Relaxed structures: CdS

In CdS, one S atom in 18 was replaced by Sb or Bi. All runs used one cell of 36 atoms, in which the atoms and the lattice relaxed.

Sb substituting for S in CdS (P63mc), 1 in 18, spin-polarized, relaxed in PBEsol (VASP):
{"group": "R3m", "cell": {"a": 12.416, "c": 20.429}, "sites": [["Cd", "3a", 0, 0, 0.2672], ["Cd", "3a", 0, 0, 0.6119], ["Cd", "3a", 0, 0, 0.9444], ["Cd", "9b", 0.0993, 0.5496, 0.1186], ["Cd", "9b", 0.1092, 0.5546, 0.7744], ["Cd", "9b", 0.1109, 0.2219, 0.7788], ["Cd", "18c", 0.0001, 0.3298, 0.2787], ["S", "3a", 0, 0, 0.0686], ["S", "3a", 0, 0, 0.7372], ["S", "9b", 0.1073, 0.5536, 0.898], ["S", "9b", 0.1082, 0.5541, 0.2415], ["S", "9b", 0.1105, 0.5553, 0.57], ["S", "18c", 0.0003, 0.3314, 0.7362], ["Sb", "3a", 0, 0, 0.3994]]}

Bi substituting for S in CdS (P63mc), 1 in 18, spin-polarized, relaxed in PBEsol (VASP):
{"group": "R3m", "cell": {"a": 12.43, "c": 20.471}, "sites": [["Bi", "3a", 0, 0, 0.0639], ["Cd", "3a", 0, 0, 0.2789], ["Cd", "3a", 0, 0, 0.6112], ["Cd", "3a", 0, 0, 0.9285], ["Cd", "9b", 0.0958, 0.5479, 0.787], ["Cd", "9b", 0.1085, 0.5542, 0.4405], ["Cd", "9b", 0.111, 0.222, 0.4454], ["Cd", "18c", 0.0041, 0.3372, 0.6123], ["S", "3a", 0, 0, 0.4042], ["S", "3a", 0, 0, 0.7354], ["S", "9b", 0.1057, 0.5529, 0.5639], ["S", "9b", 0.1079, 0.5539, 0.9093], ["S", "9b", 0.1106, 0.5553, 0.2367], ["S", "18c", 0.0003, 0.3311, 0.4029]]}
